Crystal record: Zr4AsSe5 (C2/m)

The starting structure is a calculated one from the Alexandria database (agm003656553).

How was it computed?
We optimised the atoms and lattice with plane-wave r2SCAN in our DFT code, keeping the symmetry. For comparison we relaxed it with the hybrid HSE06 (our DFT code) and PBEsol (our DFT code).

Computing times, on virtual CPUs of a shared AMD EPYC server
Method | k-points | One run
r2SCAN (our DFT code) | 8×4×8 | 1.9 min on 1 CPU
r2SCAN (VASP) | 8×4×8 | not given
PBEsol (our DFT code) | 8×4×8 | 1.8 min on 1 CPU
v2-sregTM (VASP) | 8×4×8 | not given
r2SCAN+SOC (our DFT code) | 8×4×8 | 80 s on 4 CPUs
HSE06 (our DFT code) | 8×4×8 | 50 s on 12 CPUs
HSE12 (our DFT code) | 8×4×8 | 58 s on 12 CPUs
One run is the wall time to compute the 10-atom cell from scratch, at fixed geometry with those k-points, plus any analysis of its bands, orbitals and charges, which differs between methods.

HSE06 tends to make a metal's bands too wide and its moments too large, so a GGA is often nearer to measurement. The density of states is a broadened average over interpolated bands, and can be 20% or more from the value at the Fermi level itself.

Where are the atoms?
The crystal is monoclinic (C2/m). Its primitive cell in extended XYZ format, in Å:
10
Lattice="-3.8164 0 0 0 -1.5861 7.5246 1.9082 8.2909 -0.0045" pbc="T T T"
As 0 0 0
Se 0 -0.793 3.762
Se 0 5.21 1.339
Se -1.908 1.495 6.181
Se 0 4.47 5.064
Se -1.908 2.234 2.456
Zr 0 2.608 0.599
Zr -1.908 4.097 6.921
Zr 0 7.061 5.709
Zr -1.908 -0.357 1.811

What is known of its stability?
At 0 K, PBEsol finds no imaginary vibration at the zone centre.

What does the calculation predict?
Property | Method and value
Formation energy (eV/atom) | r2SCAN gives −1.509, HSE06 gives −1.477, PBEsol gives −1.333
Volume per atom (Å³) | r2SCAN gives 23.81, HSE06 gives 23.50, PBEsol gives 22.78
Bulk modulus (GPa) | PBEsol gives 66
Density of states at E_F (states/eV per atom) | r2SCAN gives 0.39, HSE06 gives 0.31, PBEsol gives 0.40
Shear modulus (GPa) | PBEsol gives 41
Debye temperature from elasticity (K) | PBEsol gives 304

It has no band gap in r2SCAN, and the states at the Fermi level are mainly Zr d. It has none in HSE06 or HSE12 either. The tight-binding model GFN1-xTB has no result, as it relaxes the parent to another structure.